Relaxed structures: Fe2Pd2Ni5

Biaxial strain was applied to Fe2Pd2Ni5 in the (010) plane. Positive strain is tensile. Indices refer to the conventional cell of the ordered crystal (C2/m). The atoms and the rest of the lattice relaxed, so that the only stress is the imposed one.

Fe2Pd2Ni5 (C2/m), spin-polarized, relaxed in PBEsol:
{"group": "C2/m", "cell": {"a": 10.759, "b": 3.571, "c": 5.741, "beta": 108.28}, "sites": [["Fe", "4i", 0.2233, 0, 0.3153], ["Ni", "2a", 0, 0, 0], ["Ni", "4i", 0.12, 0, 0.6728], ["Ni", "4i", 0.1702, 0.5, 0.9995], ["Pd", "4i", 0.0582, 0.5, 0.3297]]}

Fe2Pd2Ni5 (C2/m), -1.5% biaxial strain in the (010) plane, spin-polarized, relaxed in PBEsol:
{"group": "C2/m", "cell": {"a": 10.599, "b": 3.64, "c": 5.655, "beta": 108.28}, "sites": [["Fe", "4i", 0.2227, 0, 0.3156], ["Ni", "2a", 0, 0, 0], ["Ni", "4i", 0.1193, 0, 0.6705], ["Ni", "4i", 0.171, 0.5, 0.9986], ["Pd", "4i", 0.0584, 0.5, 0.3286]]}

Fe2Pd2Ni5 (C2/m), -1.5% biaxial strain in the (010) plane, spin-polarized, relaxed in r2SCAN:
{"group": "C2/m", "cell": {"a": 10.642, "b": 3.667, "c": 5.727, "beta": 108.07}, "sites": [["Fe", "4i", 0.2226, 0, 0.3126], ["Ni", "2a", 0, 0, 0], ["Ni", "4i", 0.12, 0, 0.67], ["Ni", "4i", 0.1707, 0.5, 0.9974], ["Pd", "4i", 0.0583, 0.5, 0.3286]]}

Fe2Pd2Ni5 (C2/m), +1.5% biaxial strain in the (010) plane, spin-polarized, relaxed in PBEsol:
{"group": "C2/m", "cell": {"a": 10.922, "b": 3.5, "c": 5.827, "beta": 108.28}, "sites": [["Fe", "4i", 0.2239, 0, 0.3153], ["Ni", "2a", 0, 0, 0], ["Ni", "4i", 0.1208, 0, 0.6753], ["Ni", "4i", 0.1695, 0.5, 0.0005], ["Pd", "4i", 0.058, 0.5, 0.3308]]}

Fe2Pd2Ni5 (C2/m), +1.5% biaxial strain in the (010) plane, spin-polarized, relaxed in r2SCAN:
{"group": "C2/m", "cell": {"a": 10.966, "b": 3.521, "c": 5.901, "beta": 108.07}, "sites": [["Fe", "4i", 0.2235, 0, 0.3123], ["Ni", "2a", 0, 0, 0], ["Ni", "4i", 0.1218, 0, 0.6749], ["Ni", "4i", 0.1693, 0.5, 0.9994], ["Pd", "4i", 0.0574, 0.5, 0.33]]}

Fe2Pd2Ni5 (C2/m), +3% biaxial strain in the (010) plane, spin-polarized, relaxed in PBEsol:
{"group": "C2/m", "cell": {"a": 11.083, "b": 3.427, "c": 5.914, "beta": 108.28}, "sites": [["Fe", "4i", 0.2243, 0, 0.3157], ["Ni", "2a", 0, 0, 0], ["Ni", "4i", 0.1216, 0, 0.6778], ["Ni", "4i", 0.1689, 0.5, 0.0016], ["Pd", "4i", 0.0577, 0.5, 0.3319]]}

Fe2Pd2Ni5 (C2/m), +3% biaxial strain in the (010) plane, spin-polarized, relaxed in r2SCAN:
{"group": "C2/m", "cell": {"a": 11.128, "b": 3.447, "c": 5.988, "beta": 108.07}, "sites": [["Fe", "4i", 0.2237, 0, 0.3127], ["Ni", "2a", 0, 0, 0], ["Ni", "4i", 0.1227, 0, 0.6775], ["Ni", "4i", 0.1687, 0.5, 0.0006], ["Pd", "4i", 0.0569, 0.5, 0.3308]]}

Fe2Pd2Ni5 (C2/m), +3% biaxial strain in the (010) plane, other dimensions held, spin-polarized, relaxed in PBEsol:
{"group": "C2/m", "cell": {"a": 11.083, "b": 3.571, "c": 5.914, "beta": 108.28}, "sites": [["Fe", "4i", 0.2237, 0, 0.3131], ["Ni", "2a", 0, 0, 0], ["Ni", "4i", 0.1214, 0, 0.6751], ["Ni", "4i", 0.1696, 0.5, 0.0006], ["Pd", "4i", 0.0584, 0.5, 0.3309]]}

Fe2Pd2Ni5 (C2/m), +3% biaxial strain in the (010) plane, other dimensions held, spin-polarized, relaxed in r2SCAN:
{"group": "C2/m", "cell": {"a": 11.128, "b": 3.594, "c": 5.988, "beta": 108.07}, "sites": [["Fe", "4i", 0.2233, 0, 0.3104], ["Ni", "2a", 0, 0, 0], ["Ni", "4i", 0.1226, 0, 0.6746], ["Ni", "4i", 0.1694, 0.5, 0.9994], ["Pd", "4i", 0.0576, 0.5, 0.33]]}
